Relaxed structures: Al2B3N5

The amount of Ga in Al2B3N5 was varied, by putting it in place of one B atom (site 2 of 2) in cells of 50 and 20 atoms. In each cell the atoms and the lattice relaxed.

Ga substituting for B (site 2 of 2) in Al2B3N5 (I-4m2), 6.67% Ga, relaxed in HSE06 (VASP):
50
Lattice="-5.5205 2.7615 0 -2.76 -5.5225 0 -1.3802 4.142 10.0867" pbc="T T T"
B -8.238 -2.757 0.033
B -5.52 -2.761 0.02
B -2.803 -2.766 0.033
B -5.491 -0.002 0.041
B -2.79 0.002 0.041
N -4.154 -2.78 0.904
N -6.887 -2.742 0.904
N -6.902 0.014 0.881
N -4.14 0 0.927
N -1.379 -0.014 0.881
B -4.147 -4.146 1.767
B -6.894 -1.376 1.767
B -4.138 -1.384 1.782
B -1.38 -1.381 1.757
B -4.143 1.385 1.782
N -8.281 -1.38 2.629
N -5.525 -1.383 2.636
N -2.761 -1.387 2.625
N -5.52 1.387 2.625
N -2.756 1.383 2.636
Al -5.52 -2.761 3.85
Al -2.774 -2.759 3.832
Al -5.536 0.006 3.822
Al -2.744 -0.005 3.822
Al -5.507 2.76 3.832
N -6.919 0.028 5.012
N -4.14 0 4.973
N -6.882 2.734 5.012
N -4.145 -2.772 5.051
N -4.136 2.772 5.051
Al -4.1 -1.348 6.196
Al -4.181 1.348 6.196
Al -6.874 4.099 6.206
Al -4.167 4.185 6.206
Al -6.901 1.381 6.252
N -5.511 -1.119 7.309
N -2.77 1.12 7.309
N -8.28 1.307 7.473
N -5.521 1.455 7.473
N -5.521 4.142 7.471
B -5.509 0.075 8.316
B -8.292 2.686 8.316
Ga -2.76 2.761 8.292
B -5.581 2.781 8.356
B -5.46 5.503 8.356
N -6.871 0.003 9.225
N -4.14 0 9.217
N -6.93 2.758 9.225
N -4.32 2.769 9.313
N -6.721 5.516 9.313

Ga substituting for B (site 2 of 2) in Al2B3N5 (I-4m2), 6.67% Ga, relaxed in PBEsol (VASP):
50
Lattice="-5.5318 2.7677 0 -2.7658 -5.5351 0 -1.383 4.1514 10.1231" pbc="T T T"
B -8.258 -2.763 0.033
B -5.532 -2.768 0.021
B -2.806 -2.772 0.033
B -5.505 -0.003 0.04
B -2.793 0.003 0.04
N -4.162 -2.786 0.905
N -6.902 -2.749 0.905
N -6.916 0.014 0.881
N -4.149 0 0.927
N -1.381 -0.014 0.881
B -4.155 -4.155 1.771
B -6.908 -1.38 1.771
B -4.146 -1.387 1.785
B -1.383 -1.384 1.762
B -4.151 1.388 1.785
N -8.298 -1.384 2.631
N -5.536 -1.386 2.638
N -2.766 -1.39 2.627
N -5.531 1.39 2.627
N -2.761 1.386 2.638
Al -2.781 -2.766 3.844
Al -5.549 0.005 3.833
Al -2.749 -0.005 3.833
Al -5.517 2.766 3.844
Al -5.532 -2.768 3.861
N -6.934 0.029 5.031
N -4.149 0 4.989
N -6.895 2.739 5.031
N -4.154 -2.779 5.07
N -4.144 2.779 5.07
Al -4.106 -1.351 6.221
Al -4.192 1.351 6.221
Al -6.887 4.109 6.231
Al -4.176 4.194 6.231
Al -6.915 1.384 6.278
N -5.522 -1.113 7.34
N -2.776 1.114 7.34
N -8.298 1.307 7.509
N -5.532 1.461 7.509
N -5.532 4.151 7.507
Ga -2.766 2.768 8.317
B -5.52 0.078 8.352
B -8.309 2.69 8.352
B -5.593 2.789 8.389
B -5.471 5.514 8.389
N -6.885 0.004 9.262
N -4.149 0 9.254
N -6.944 2.764 9.262
N -4.328 2.776 9.349
N -6.736 5.527 9.349

Ga substituting for B (site 2 of 2) in Al2B3N5 (I-4m2), 6.67% Ga, relaxed in r2SCAN (VASP):
50
Lattice="-5.5429 2.7725 0 -2.7714 -5.545 0 -1.3858 4.1587 10.1028" pbc="T T T"
B -8.271 -2.768 0.033
B -5.543 -2.772 0.02
B -2.815 -2.777 0.033
B -5.513 -0.001 0.04
B -2.802 0.001 0.04
N -6.915 -2.752 0.908
N -4.17 -2.792 0.908
N -6.929 0.015 0.885
N -4.157 0 0.931
N -1.385 -0.015 0.885
B -4.164 -4.162 1.777
B -6.922 -1.383 1.777
B -4.155 -1.389 1.793
B -1.386 -1.386 1.766
B -4.16 1.389 1.793
N -8.314 -1.386 2.644
N -2.773 -1.393 2.641
N -5.541 1.393 2.641
N -5.547 -1.388 2.651
N -2.767 1.388 2.651
Al -2.785 -2.771 3.844
Al -5.558 0.005 3.834
Al -2.756 -0.005 3.834
Al -5.529 2.771 3.844
Al -5.543 -2.772 3.861
N -6.947 0.027 5.021
N -4.157 0 4.983
N -6.91 2.746 5.021
N -4.162 -2.783 5.059
N -4.153 2.783 5.059
Al -4.118 -1.355 6.202
Al -4.196 1.355 6.202
Al -6.903 4.116 6.211
Al -4.183 4.201 6.211
Al -6.929 1.386 6.255
N -5.534 -1.127 7.313
N -2.78 1.127 7.313
N -8.314 1.314 7.473
N -5.544 1.458 7.473
N -5.543 4.159 7.471
B -5.532 0.073 8.321
B -8.325 2.7 8.321
Ga -2.771 2.773 8.3
B -5.603 2.79 8.362
B -5.483 5.527 8.362
N -6.901 0.003 9.237
N -4.157 0 9.229
N -6.956 2.769 9.237
N -4.338 2.779 9.325
N -6.748 5.538 9.325

Ga substituting for B (site 2 of 2) in Al2B3N5 (I-4m2), 16.7% Ga, relaxed in HSE06 (VASP):
20
Lattice="-2.8058 2.8124 0 -2.8059 -2.8125 0 1.4029 1.4063 10.1581" pbc="T T T"
B -2.806 0 0.086
B 0 0 0.086
N -4.21 0.038 0.944
N -1.401 -0.038 0.944
B -1.403 -1.406 1.808
B -1.403 1.406 1.809
N -2.816 -1.401 2.659
N -2.796 1.401 2.659
Al 0 0 3.83
Al -2.806 0 3.859
N -1.381 -0.002 5.02
N -1.425 2.814 5.02
Al -1.403 -1.406 6.199
Al -1.403 1.406 6.197
N -2.805 1.22 7.371
N 0 1.593 7.371
B -2.806 0 8.393
Ga 0 0 8.369
N -1.551 0 9.398
N -1.255 2.812 9.398

Ga substituting for B (site 2 of 2) in Al2B3N5 (I-4m2), 16.7% Ga, relaxed in PBEsol (VASP):
20
Lattice="-2.8114 2.8193 0 -2.8114 -2.8194 0 1.4057 1.4097 10.1894" pbc="T T T"
B -2.811 0 0.085
B 0 0 0.085
N -4.219 0.038 0.944
N -1.404 -0.038 0.944
B -1.406 -1.41 1.811
B -1.406 1.41 1.811
N -2.822 -1.404 2.66
N -2.801 1.404 2.66
Al 0 0 3.839
Al -2.811 0 3.87
N -1.383 -0.002 5.036
N -1.428 2.821 5.036
Al -1.406 -1.41 6.222
Al -1.406 1.41 6.22
N -2.811 1.217 7.402
N 0 1.602 7.402
B -2.811 0 8.424
Ga 0 0 8.394
N -1.554 0 9.43
N -1.257 2.819 9.43

Ga substituting for B (site 2 of 2) in Al2B3N5 (I-4m2), 16.7% Ga, relaxed in r2SCAN (VASP):
20
Lattice="-2.8168 2.8235 0 -2.817 -2.8237 0 1.4085 1.4119 10.1739" pbc="T T T"
B -2.817 0 0.085
B 0 0 0.085
N -4.227 0.039 0.947
N -1.407 -0.04 0.947
B -1.409 -1.412 1.815
B -1.408 1.412 1.822
N -2.828 -1.406 2.675
N -2.806 1.406 2.675
Al 0 0 3.842
Al -2.817 0 3.871
N -1.387 -0.002 5.029
N -1.43 2.825 5.029
Al -1.409 -1.412 6.205
Al -1.408 1.412 6.203
N -2.817 1.225 7.373
N 0 1.598 7.373
B -2.817 0 8.398
Ga 0 0 8.375
N -1.557 0 9.408
N -1.26 2.823 9.408
